Orthorhombic Ga2SbP2As from first principles

Ga2SbP2As was derived from Ga2AlP2As (Pmm2; itself made from GaP by substitution) by replacing Al by Sb.

Method
The geometry is from r2SCAN (VASP, 450 eV cutoff) under symmetry constraints. Values from PBEsol (VASP) and the machine-learned potential PET-MAD-S 1.6 follow a separate relaxation.

Computing times, on virtual CPUs of a shared Intel Xeon server
Method | k-points | One run
r2SCAN (VASP) | 8×8×2 | 4.3 min on 4 CPUs
PBEsol (VASP) | 8×8×2 | 3.8 min on 2 CPUs
TM (VASP) | 8×8×2 | 4.5 min on 4 CPUs
HSE06 (VASP) | 5×5×1 | 8 min on 16 CPUs
PET-MAD-S 1.6 | n/a | under 1 s on 1 CPU
One run is the wall time to compute the 12-atom cell from scratch, at fixed geometry with those k-points, plus any analysis of its bands, orbitals and charges, which differs between methods.

A machine-learned potential finds that this structure, once disturbed, distorts and gains at least 100 meV per atom. The formation energy's elemental references include orthorhombic P. The density of states is a broadened average over interpolated bands, and can be 20% or more from the value at the Fermi level itself.

Structure
data_Ga2SbP2As
_symmetry_space_group_name_H-M 'Pmm2'
_symmetry_Int_Tables_number 25
_cell_length_a 3.952
_cell_length_b 3.984
_cell_length_c 18.488
_cell_angle_alpha 90
_cell_angle_beta 90
_cell_angle_gamma 90
loop_
_atom_site_label
_atom_site_fract_x
_atom_site_fract_y
_atom_site_fract_z
Sb1 0 0 0.0022
Sb2 0.5 0.5 0.5051
P1 0.5 0 0.6031
P2 0.5 0 0.2457
P3 0 0.5 0.1027
P4 0.5 0 0.8998
Ga1 0.5 0.5 0.8293
Ga2 0 0 0.674
Ga3 0 0 0.3174
Ga4 0.5 0.5 0.1745
As1 0 0.5 0.7514
As2 0 0.5 0.3947

Properties
Method | Formation energy (eV/atom) | Volume per atom (Å³) | Density of states within 0.4 eV of E_F (states/eV per atom)
r2SCAN | −0.047 | 24.25 | 0.38
PBEsol | 0.016 | 23.91 | 0.42
PET-MAD-S 1.6 | −0.039 | 24.33 | n/a

It has no band gap in r2SCAN.

Stability
At 0 K, PET-MAD-S 1.6 finds it unstable, with imaginary vibration at the zone centre (down to 77i cm⁻¹).